Computed properties of Ga8As5Sb3 (Cm)

The starting structure is that of GaAs (F-43m), with 3/8 of the As replaced by Sb in one ordered arrangement.

How was it computed?
Structure relaxed by PBE in the program VASP. Relaxed separately: the machine-learned potential PET-OMAD-S.

Computing times, on virtual CPUs of a shared server
Method | k-points | One run
PBE (VASP) | 6×6×2 | 3.5 min on 8 CPUs
PET-OMAD-S | n/a | under 1 s on 1 CPU
One run is the wall time to compute the 16-atom cell from scratch, at fixed geometry with those k-points, plus any analysis of its bands, orbitals and charges, which differs between methods.

Where are the atoms?
data_Ga8As5Sb3
_symmetry_space_group_name_H-M 'Cm'
_symmetry_Int_Tables_number 8
_cell_length_a 13.902
_cell_length_b 4.196
_cell_length_c 14.521
_cell_angle_alpha 90
_cell_angle_beta 100.09
_cell_angle_gamma 90
loop_
_atom_site_label
_atom_site_fract_x
_atom_site_fract_y
_atom_site_fract_z
Ga1 0.998 0 0.0087
Ga2 0.4949 0 0.7516
Ga3 0.9926 0 0.496
Ga4 0.2564 0 0.3741
Ga5 0.4924 0 0.2388
Ga6 0.7463 0 0.1249
Ga7 0.2605 0 0.8788
Ga8 0.7582 0 0.6266
As1 0.3141 0 0.7201
As2 0.812 0 0.4678
As3 0.3094 0 0.2152
As4 0.5613 0 0.0933
As5 0.815 0 0.9729
Sb1 0.065 0 0.8494
Sb2 0.5631 0 0.5938
Sb3 0.0608 0 0.3381

What is known of its stability?
At 0 K, PET-OMAD-S finds no imaginary vibration in a supercell of 64 atoms.

What does the calculation predict?
Property | Method and value
Formation energy (eV/atom) | PBE gives −0.249, PET-OMAD-S gives −0.218
Volume per atom (Å³) | PBE gives 26.06, PET-OMAD-S gives 24.82
Bulk modulus (GPa) | PET-OMAD-S gives 56

It has no band gap in PBE.